Monoclinic K3Mn2SbO6 from first principles

The starting structure is that of Na3Mn2SbO6 (C2/m), with Na replaced by K.

VASP relaxed the atoms and the lattice in PBE+U, with PBE PAW potentials (O, K_sv, Mn_pv, Sb), a 520 eV cutoff, Gaussian smearing of 0.05 eV, U = 3.9 eV on Mn d and 5×5×2 k-points along the computed cell's own vectors. r2SCAN was run once at that geometry, with no U, from the same starting spins. The spins are collinear and spin–orbit coupling is left out, so no moment has an orbital part. An atom's moment is the part within a sphere round it, so the atoms' moments needn't add up to the cell's. In a test, such moments on V to Ni lay typically 0.2 to 0.4 μB from measured ordered moments. In a test, a search of spin orders like the one below ended with antiparallel spins for three in four known antiferromagnets, and with parallel ones for seven in eight ferromagnets.

Computing times, on virtual CPUs of a shared server
Method | k-points | Work | Runs | Total CPU time
PBE+U (VASP) | 5×5×2 | 1 cell of 24 atoms, relaxed | 8 | 3.6 h
r2SCAN (VASP) | 5×5×2 | 1 cell of 24 atoms, fixed geometry | 1 | 67 min
A total includes any relaxation, mostly from another method's geometry, and further runs for band edges, spin states, other properties or references, whose cells and meshes can differ.

The PBE+U formation energy is against the pure elements, each relaxed by the same method but with no U on Mn. It includes the fitted corrections of Wang et al. (2021) that the Materials Project uses: −0.687 eV for each O and −1.668 eV for each Mn. In a test on known compounds, such values lay typically 0.05 eV per atom from measured enthalpies, and over 0.18 in one case of ten. It doesn't show whether the crystal is stable against other compounds.

The crystal is monoclinic (C2/m). Its 24-atom cell in extended XYZ format, in Å:
24
Lattice="-5.6985 0 -0.016 -2.8492 4.9365 -0.008 -1.8786 0 -12.246" pbc="T T T"
O -3.607 0 -11.127
O -2.06 0 -7.25
O -7.506 3.437 -7.248
O -4.656 1.5 -7.24
O -3.86 3.437 -11.145
O -6.709 1.5 -11.153
O -5.517 0 -5.012
O -3.97 0 -1.135
O -3.717 3.437 -1.117
O -6.566 1.5 -1.125
O -5.77 3.437 -5.03
O -2.921 1.5 -5.022
K -5.683 0 -9.197
K -2.834 1.716 -9.188
K -5.683 3.22 -9.197
K -1.894 0 -3.066
K -4.744 1.716 -3.074
K -7.593 3.22 -3.082
Mn -2.849 1.64 -0.008
Mn -5.699 3.296 -0.016
Mn -6.638 1.64 -6.139
Mn -3.789 3.296 -6.131
Sb 0 0 0
Sb -3.789 0 -6.131

Spin moments in μB, in the same order of atoms:
PBE+U: 0.00 0.00 0.00 0.00 0.00 0.00 0.00 0.00 0.00 0.00 0.00 0.00 0.00 0.00 0.00 0.00 0.00 0.00 4.61 −4.61 −4.61 4.61 0.00 0.00
r2SCAN: 0.00 0.00 0.00 0.00 0.00 0.00 0.00 0.00 0.00 0.00 0.00 0.00 0.00 0.00 0.00 0.00 0.00 0.00 4.53 −4.53 −4.53 4.53 0.00 0.00

Property | Method and value
Net spin moment of the 24-atom cell | PBE+U gives 0.00 μB, r2SCAN gives 0.00 μB
Formation energy | PBE+U gives −1.948 eV/atom
Volume | PBE+U gives 14.35 Å³ per atom

In PBE+U the state given has antiparallel spins that cancel, and a gap at the computed k-points. Its spins started with sizes of 5 μB on Mn. The cell was doubled to hold this order. The crystal was first relaxed from a start with parallel spins, and two other patterns of signs were then tried at that geometry. The lower lay 14 meV per atom of Mn below the first state, so it was relaxed in its turn and is the one given. The first had parallel spins, with a net moment of 20.00 μB for this cell. An order that wasn't tried may lie lower. The relaxation kept the symmetry of the atoms and their starting spins. Any distortions of under 0.02 Å were then averaged out.